Relaxed structures: Al2O3

In Al2O3, a fraction x of the Al atoms was replaced by Ti. Every composition used one cell of 20 atoms with 8 of these sites, and the atoms and the lattice relaxed.

Al2O3 (Pbcn), relaxed in r2SCAN (VASP):
{"group": "Pbcn", "cell": {"a": 7.011, "b": 4.796, "c": 4.935}, "sites": [["Al", "8d", 0.1092, 0.2478, 0.0312], ["O", "4c", 0, 0.0498, 0.75], ["O", "8d", 0.1541, 0.3929, 0.3981]]}

TiAl7O12 (P1), spin-polarized, relaxed in r2SCAN (VASP):
20
Lattice="7.0822 0.0023 -0.0666 0.0015 4.8536 0.0171 -0.0469 0.0176 4.9797" pbc="T T T"
Al 2.823 3.647 0.11
Ti 0.86 1.206 0.152
O 5.941 1.929 0.494
O 4.616 4.33 0.47
O 3.481 2.177 1.17
O 6.996 4.586 1.258
O 2.433 4.347 1.922
O 1.055 1.924 2.128
Al 6.269 1.213 2.294
Al 4.296 3.645 2.307
Al 2.771 1.223 2.58
Al 0.743 3.663 2.678
O 4.608 0.535 2.922
O 5.942 2.929 2.986
O 6.985 0.197 3.671
O 3.511 2.683 3.678
O 2.511 0.508 4.328
O 1.095 3.087 4.524
Al 4.276 1.247 4.762
Al 6.24 3.663 4.8

TiAl7O12 (P1), spin-polarized, relaxed in PBEsol (VASP):
20
Lattice="7.0899 0.0021 -0.0616 0.0013 4.8656 0.0118 -0.0433 0.0123 4.9876" pbc="T T T"
Ti 0.857 1.211 0.149
Al 2.819 3.656 0.112
O 5.955 1.93 0.495
O 4.62 4.341 0.472
O 3.492 2.183 1.175
O 7.009 4.602 1.256
O 2.438 4.35 1.927
O 1.054 1.923 2.117
Al 6.278 1.214 2.3
Al 4.307 3.649 2.311
Al 2.77 1.223 2.584
Al 0.751 3.67 2.675
O 4.614 0.534 2.935
O 5.953 2.937 2.991
O 7.001 0.197 3.686
O 3.514 2.684 3.685
O 2.505 0.508 4.342
O 1.093 3.079 4.527
Al 4.29 1.245 4.77
Al 6.251 3.665 4.807

Ti7AlO12 (P1), spin-polarized, relaxed in PBEsol (VASP) (doubtful):
20
Lattice="7.4108 -0.0057 0.0116 -0.0039 5.1106 0.0285 0.008 0.0291 5.1444" pbc="T T T"
Ti 2.929 3.813 0.14
Ti 0.721 1.36 0.162
O 6.111 1.909 0.444
O 4.812 4.611 0.556
O 3.744 2.253 1.27
O 0.011 4.917 1.307
O 1.234 1.944 2.147
O 2.561 4.478 2.061
Ti 6.691 1.426 2.382
Ti 4.489 3.902 2.479
Ti 2.945 1.189 2.694
Ti 0.7 3.798 2.713
O 4.876 0.614 3.177
O 6.23 3.19 3.173
O 0.01 0.315 3.852
O 3.735 2.736 3.897
O 1.158 3.217 4.642
O 2.634 0.605 4.656
Al 4.485 1.266 4.98
Ti 6.665 3.8 5.101

Ti2O3 (Pbcn), relaxed in r2SCAN (VASP):
{"group": "Pbcn", "cell": {"a": 7.471, "b": 5.169, "c": 5.251}, "sites": [["O", "4c", 0, 0.063, 0.75], ["O", "8d", 0.1577, 0.3948, 0.4034], ["Ti", "8d", 0.0961, 0.2573, 0.046]]}

Ti2O3 (Pbcn), relaxed in PBEsol (VASP):
{"group": "Pbcn", "cell": {"a": 7.432, "b": 5.11, "c": 5.234}, "sites": [["O", "4c", 0, 0.0553, 0.75], ["O", "8d", 0.1568, 0.3859, 0.3993], ["Ti", "8d", 0.0991, 0.2593, 0.0337]]}
